Trigonal MgCd5S3Te3 from first principles

This crystal was built from MgZn5S3Te3 (P3m1; itself made from ZnS by substitution) by replacing Zn by Cd.

Method
We optimised the atoms and lattice with plane-wave r2SCAN in VASP, keeping the symmetry. We then ran the hybrid HSE06 (VASP) on the result. For comparison we relaxed it with PBEsol (VASP).

Computing times, on virtual CPUs of a shared Intel Xeon server
Method | k-points | One run
r2SCAN (VASP) | 7×7×1 | 6.9 min on 2 CPUs
PBEsol (VASP) | 7×7×1 | 2.2 min on 1 CPU
TPSSh (VASP) | 4×4×1 | 2.8 min on 6 CPUs
HSE06 (VASP) | 8×8×1 | 9.7 min on 16 CPUs
One run is the wall time to compute the 12-atom cell from scratch, at fixed geometry with those k-points, plus any analysis of its bands, orbitals and charges, which differs between methods. HSE06 (VASP) takes its exact exchange from every second k-point along each axis.

Spin-orbit coupling is left out of the properties listed below, though the crystal holds Te. The formation energy's elemental references include the S8 molecule.

Properties
Band gap (eV): r2SCAN gives 0.53, HSE06 gives 0.97, PBEsol gives 0.06
Formation energy (eV/atom): r2SCAN gives −0.729, PBEsol gives −0.540
Volume per atom (Å³): r2SCAN gives 29.85, PBEsol gives 29.11
Harmonic-mean electron mass (m_e): r2SCAN gives 0.135
Harmonic-mean hole mass (m_e): r2SCAN gives 0.32

In r2SCAN the gap is direct; the valence edge is mainly Te p; the conduction edge is mainly Cd s and S s.

Stability
At 0 K, the machine-learned potential MACE-MPA-0 finds no imaginary vibration in a supercell of 48 atoms.

Structure
The crystal is trigonal (P3m1). Its primitive cell in extended XYZ format, in Å:
12
Lattice="4.3869 0 0 -2.1935 3.7992 0 0 0 21.4925" pbc="T T T"
Mg 0 2.533 0.194
S 0 2.533 2.632
S 0 2.533 9.864
S 0 2.533 17.093
Cd 2.193 1.266 3.341
Cd 0 2.533 7.322
Cd 2.193 1.266 10.567
Cd 0 2.533 14.551
Cd 2.193 1.266 17.8
Te 2.193 1.266 6.177
Te 2.193 1.266 13.405
Te 2.193 1.266 20.637

Mg has 1 S at 2.44 and 3 Te at 2.74 Å.